Orthorhombic V2ZrTaW4Si4 from first principles

V2ZrTaW4Si4 was modelled from HfTaW2Si2 (Fmm2; itself made from Ta2Si by substitution) by making a 1 + 1 superlattice of Ta and Zr (010) planes (on the ordered crystal's own axes), then replacing Hf by V.

How was it computed?
The geometry is from r2SCAN (500 eV cutoff) under symmetry constraints. Values from PBEsol and the machine-learned potential PET-MAD-S 1.6 follow a separate relaxation.

Computing times, on virtual CPUs of a shared AMD EPYC server
Method | k-points | One run
r2SCAN | 8×8×4 | 2.1 min on 1 CPU
PBEsol | 8×8×4 | 80 s on 1 CPU
r2SCAN+SOC | 8×8×4 | 2.5 min on 2 CPUs
PET-MAD-S 1.6 | n/a | under 1 s on 1 CPU
PBEsol+DMFT (w2dynamics) | 8×8×4 | not given
One run is the wall time to compute the 12-atom cell from scratch, at fixed geometry with those k-points, plus any analysis of its bands, orbitals and charges, which differs between methods. DMFT's k-points and times are for primitive cells, which can have fewer atoms, and one run covers its bands and all the iterations of its loop.

The density of states is a broadened average over interpolated bands, and can be 20% or more from the value at the Fermi level itself.

Where are the atoms?
data_V2ZrTaW4Si4
_symmetry_space_group_name_H-M 'Amm2'
_symmetry_Int_Tables_number 38
_cell_length_a 8.544
_cell_length_b 4.98
_cell_length_c 8.368
_cell_angle_alpha 90
_cell_angle_beta 90
_cell_angle_gamma 90
loop_
_atom_site_label
_atom_site_fract_x
_atom_site_fract_y
_atom_site_fract_z
Si1 0.2527 0.2495 0.2437
V1 0 0 0.181
V2 0.5 0 0.6677
Zr1 0 0 0.8516
Ta1 0.5 0 0.3432
W1 0.1636 0 0.4956
W2 0.3444 0 0.9953

What does the calculation predict?
Property | Method and value
Formation energy (eV/atom) | r2SCAN gives −0.359, PBEsol gives −0.391, PET-MAD-S 1.6 gives −0.376
Volume per atom (Å³) | r2SCAN gives 14.83, PBEsol gives 14.66, PET-MAD-S 1.6 gives 14.71
Bulk modulus (GPa) | r2SCAN gives 236, PBEsol gives 236, PET-MAD-S 1.6 gives 209
Density of states within 0.4 eV of E_F (states/eV per atom) | r2SCAN gives 0.72, PBEsol gives 0.78

It has no band gap in r2SCAN, and the states at the Fermi level are mainly V d and W d. Dynamical mean-field theory (PBEsol+DMFT in w2dynamics; U = 4.9 eV and J = 0.64 eV on V d) describes the paramagnet at 600 K. Such results depend on U and J. The paramagnet is a Fermi liquid. It has a mass enhancement of 1.2 and no large unscreened d moment.

What is known of its stability?
At 0 K, PBEsol finds no imaginary vibration at the zone centre.